Computed properties of TaWZr2C4 (P2/m)

This crystal was derived from TaWV2C4 (P2/m; itself made from TaC by substitution) by replacing V by Zr.

We optimised the atoms and lattice with plane-wave PBEsol in our DFT code, keeping the symmetry. For comparison we relaxed it with the hybrid HISS+SOC (our DFT code) and the machine-learned potential PET-OMat-S.

Computing times, on virtual CPUs of a shared AMD EPYC server
Method | k-points | One run
PBEsol (our DFT code) | 8×13×8 | 66 s on 1 CPU
r2SCAN (our DFT code) | 8×13×8 | 1.8 min on 1 CPU
OFR2 (VASP) | 8×13×8 | not given
HSE06 (our DFT code) | 7×11×7 | 52 s on 6 CPUs
HISS+SOC (our DFT code) | 7×11×7 | 2.9 min on 16 CPUs
PET-OMat-S | n/a | under 1 s on 1 CPU
One run is the wall time to compute the 8-atom cell from scratch, at fixed geometry with those k-points, plus any analysis of its bands, orbitals and charges, which differs between methods.

The formation energy's elemental references include diamond-cubic C. The resistivity is only the part that phonons cause in a perfect, ordered crystal, by the Boltzmann equation with harmonic phonons and no thermal expansion. In tests, half of 74 compounds measured 1.1 to 2 times r2SCAN's value, or 1.2 to 2.1 times PBEsol's, in part from their defects. A quarter measured more, carbides often several times as much, and a few about a third less than was computed. Spin-orbit coupling is left out, and can matter with Ta or W: in tests with Ta, W, Re, Ir and Pt, leaving it out put the resistivity 4 to 36% low. The mean over directions is the inverse of the mean conductivity, and is near a polycrystal's value. HISS+SOC tends to make a metal's bands too wide and its moments too large, so a GGA is often nearer to measurement. HISS is a doubly range-separated hybrid on PBE, with exact exchange only at middle range.

The crystal is monoclinic (P2/m). Its primitive cell in extended XYZ format, in Å:
8
Lattice="5.5504 0 0.0139 0 3.1844 0 -1.837 0 5.1978" pbc="T T T"
C 3.781 0 1.35
C 2.862 1.592 3.925
C 0.851 1.592 1.287
C -0.068 0 3.862
Zr 2.775 1.592 0.007
Zr 1.857 0 2.606
Ta 0 0 0
W -0.918 1.592 2.599

Method | Formation energy (eV/atom) | Volume per atom (Å³) | Resistivity from phonons at 300 K (mean over directions), in μΩ cm | Bulk modulus (GPa)
PBEsol | −0.679 | 11.49 | 31.7 | 301
HISS+SOC | n/a | 11.48 | n/a | n/a
PET-OMat-S | −0.648 | 11.79 | n/a | 270

It has no band gap in PBEsol. It has none in HSE06 or HISS+SOC either.

At 0 K, PBEsol finds no imaginary vibration in a supercell of 128 atoms.